Computed properties of Cd3InAlO6 (R3m)

This crystal was built from Zn3InAlO6 (R3m; itself made from Zn3InGaO6 by substitution) by replacing Zn by Cd.

VASP relaxed the cell in PBEsol, with PBE PAW potentials (O, Al, Cd, In_d), a 520 eV cutoff, Gaussian smearing of 0.1 eV. That geometry also served for r2SCAN (VASP) and PBE (Quantum ESPRESSO). A copy was also relaxed with the machine-learned potential SevenNet-l3i5.

Computing times, on virtual CPUs of a shared server
Method | k-points | One run
PBEsol (VASP) | 11×11×11 | not given
PBE (Quantum ESPRESSO) | 11×11×11 | 7.2 min on 12 CPUs
r2SCAN (VASP) | 11×11×11 | not given
SevenNet-l3i5 | n/a | under 1 s on 1 CPU
One run is the wall time to compute the 11-atom cell from scratch, at fixed geometry with those k-points, plus any analysis of its bands, orbitals and charges, which differs between methods.

Band gap (eV): PBEsol gives 0.06, r2SCAN gives 0.44, PBE gives 0.15
Formation energy (eV/atom): PBEsol gives −1.593, SevenNet-l3i5 gives −1.535
Volume per atom (Å³): PBEsol gives 13.71, SevenNet-l3i5 gives 14.24
Bulk modulus (GPa): SevenNet-l3i5 gives 127

At 0 K, SevenNet-l3i5 finds no imaginary vibration in a supercell of 44 atoms.

data_Cd3InAlO6
_symmetry_space_group_name_H-M 'R3m'
_symmetry_Int_Tables_number 160
_cell_length_a 3.412
_cell_length_b 3.412
_cell_length_c 44.879
_cell_angle_alpha 90
_cell_angle_beta 90
_cell_angle_gamma 120
loop_
_atom_site_label
_atom_site_fract_x
_atom_site_fract_y
_atom_site_fract_z
O1 0 0 0.0885
O2 0 0 0.9056
O3 0 0 0.8232
O4 0 0 0.1979
O5 0 0 0.3071
O6 0 0 0.6865
Al1 0 0 0.8643
Cd1 0 0 0.7351
Cd2 0 0 0.2581
Cd3 0 0 0.137
In1 0 0 0.9966